Relaxed structures: SrPbTi2O6

One point defect at a time was put into SrPbTi2O6: O vacancy (site 1 of 4); O interstitial. The perfect cell has 40 atoms. Its lattice was held, and the atoms relaxed.

A neutral O vacancy (site 1 of 4) in SrPbTi2O6 (Pmm2), 40-atom cell, spin-polarized, relaxed in PBEsol:
{"group": "Fmm2", "cell": {"a": 15.546, "b": 15.573, "c": 8.009}, "sites": [["O", "4a", 0, 0, 0.867], ["O", "8b", 0.25, 0.25, 0.3656], ["O", "8c", 0, 0.1083, 0.6036], ["O", "8c", 0, 0.1137, 0.123], ["O", "8c", 0, 0.2475, 0.8669], ["O", "8d", 0.246, 0, 0.858], ["O", "16e", 0.1214, 0.1127, 0.3646], ["O", "16e", 0.1248, 0.124, 0.8598], ["O", "16e", 0.2475, 0.124, 0.1095], ["Pb", "16e", 0.1328, 0.2429, 0.0828], ["Sr", "8d", 0.1255, 0, 0.096], ["Sr", "8d", 0.1309, 0, 0.6094], ["Ti", "8c", 0, 0.1195, 0.8388], ["Ti", "8c", 0, 0.1372, 0.353], ["Ti", "16e", 0.2496, 0.1222, 0.353]]}

A neutral O interstitial in SrPbTi2O6 (Pmm2), 40-atom cell, relaxed in PBEsol:
41
Lattice="8.0093 0 0 4.0046 -7.7729 0 4.0046 0 -7.7864" pbc="T T T"
O 8.142 -5.83 -6.678
O 9.964 -7.762 -5.87
O 14.055 -7.749 -5.891
Ti 9.912 -5.83 -5.876
O 6.046 -3.911 -5.891
O 9.964 -3.897 -5.87
O 11.977 -1.988 -5.916
O 7.972 -1.899 -5.916
O 11.948 -5.83 -5.841
Ti 13.753 -5.83 -5.805
Ti 5.782 -1.946 -5.848
Ti 9.786 -1.941 -5.848
O 7.969 -5.83 -5.259
Pb 11.682 -7.731 -3.861
O 5.792 -5.83 -3.857
O 10.227 -5.83 -3.861
Pb 11.682 -3.929 -3.861
O 9.989 -1.951 -3.896
O 5.984 -1.935 -3.896
Pb 7.663 -3.812 -3.812
Pb 3.658 -0.074 -3.812
O 7.982 -5.83 -2.139
Ti 5.787 -5.83 -1.879
Ti 9.794 -5.83 -1.905
O 5.961 -3.871 -1.904
O 10.005 -3.877 -1.92
O 7.955 -1.977 -1.88
O 3.95 -1.91 -1.88
Ti 5.779 -1.944 -1.935
Ti 9.784 -1.943 -1.935
O 1.956 -0.015 -1.904
O 6 -0.01 -1.92
O 3.977 -5.83 -1.675
O 6.3 -5.83 -0.051
Sr 3.789 -3.738 -0.062
Sr 7.794 -0.149 -0.062
Sr 7.844 -7.771 -0.004
O 9.71 -5.83 -0.021
Sr 7.844 -3.889 -0.004
O 1.932 -1.94 0
O 5.936 -1.946 0
